Relaxed structures: Bi2Sb4Se6Te3

In a sheet of Bi2Sb4Se6Te3, a fraction x of the Bi atoms was replaced by In. Every composition used one cell of 15 atoms with 2 of these sites, and the atoms and the in-plane lattice relaxed.

A sheet of Bi2Sb4Se6Te3, relaxed in r2SCAN (VASP):
15
Lattice="11.0295 0.0016 0 -0.785 4.0849 0 0 0 20.2554" pbc="T T F"
Se 1.299 0.25 6.549
Se 8.156 1.567 6.498
Se 4.321 2.948 6.573
Sb 5.907 1.135 8.048
Sb 2.01 2.504 8.042
Bi 9.039 3.855 8.009
Te -0.393 2.042 10.128
Te 6.685 3.403 10.097
Te 3.559 0.684 10.158
Bi 1.205 0.232 12.247
Sb 8.234 1.582 12.213
Sb 4.338 2.951 12.208
Se 5.923 1.138 13.682
Se 8.945 3.837 13.706
Se 2.089 2.519 13.757

A sheet of Bi2Sb4Se6Te3, relaxed in PBEsol (GPAW):
15
Lattice="10.8855 0.002 0 -0.7746 4.031 0 0 0 20.2554" pbc="T T F"
Se 8.05 1.547 6.496
Se 1.279 0.246 6.565
Se 4.265 2.91 6.594
Bi 8.928 3.806 8.012
Sb 5.826 1.12 8.072
Sb 1.977 2.47 8.087
Te 3.515 0.676 10.146
Te -0.387 2.015 10.128
Te 6.595 3.357 10.11
Bi 1.183 0.227 12.243
Sb 8.134 1.563 12.168
Sb 4.285 2.913 12.183
Se 5.846 1.123 13.661
Se 8.832 3.787 13.691
Se 2.061 2.486 13.76

A sheet of InBiSb4Se6Te3, relaxed in r2SCAN (VASP):
15
Lattice="10.9575 -0.0014 0 -0.781 4.0641 0 0 0 20.2359" pbc="T T F"
Se 4.317 2.937 6.51
Se 8.243 1.584 6.617
Se 1.053 0.202 6.71
Sb 5.869 1.128 7.949
In 8.891 3.816 8.021
Sb 1.902 2.473 8.116
Te 6.71 3.397 10.031
Te 3.562 0.685 10.134
Te -0.386 2.033 10.069
Bi 1.199 0.23 12.193
Sb 8.19 1.574 12.174
Sb 4.321 2.937 12.184
Se 5.932 1.14 13.656
Se 2.129 2.516 13.723
Se 8.913 3.82 13.683

A sheet of In2Sb4Se6Te3, relaxed in r2SCAN (VASP):
15
Lattice="10.8426 -0.0081 0 -0.7753 4.0345 0 0 0 20.1421" pbc="T T F"
Se 4.224 2.903 6.484
Se 1.067 0.205 6.62
Se 8.143 1.565 6.634
Sb 5.798 1.114 7.968
Sb 1.911 2.459 8.04
In 8.854 3.793 8.044
Te 6.613 3.363 10.012
Te 3.454 0.664 10.13
Te -0.388 2.017 10.071
In 1.213 0.233 12.098
Sb 8.157 1.567 12.102
Sb 4.269 2.912 12.174
Se 1.924 2.462 13.509
Se 9.001 3.821 13.522
Se 5.844 1.123 13.658

A sheet of In2Sb4Se6Te3, relaxed in PBEsol (GPAW):
15
Lattice="10.7121 -0.0042 0 -0.7645 3.9785 0 0 0 20.1421" pbc="T T F"
Se 4.181 2.866 6.505
Se 1.067 0.205 6.61
Se 8.058 1.549 6.652
Sb 5.727 1.1 8.013
Sb 1.896 2.427 8.05
In 8.769 3.748 8.059
Te 6.529 3.317 10.033
Te 3.418 0.657 10.109
Te -0.382 1.989 10.071
In 1.179 0.227 12.083
Sb 8.052 1.547 12.092
Sb 4.221 2.874 12.129
Se 1.889 2.426 13.49
Se 8.88 3.769 13.532
Se 5.766 1.108 13.637
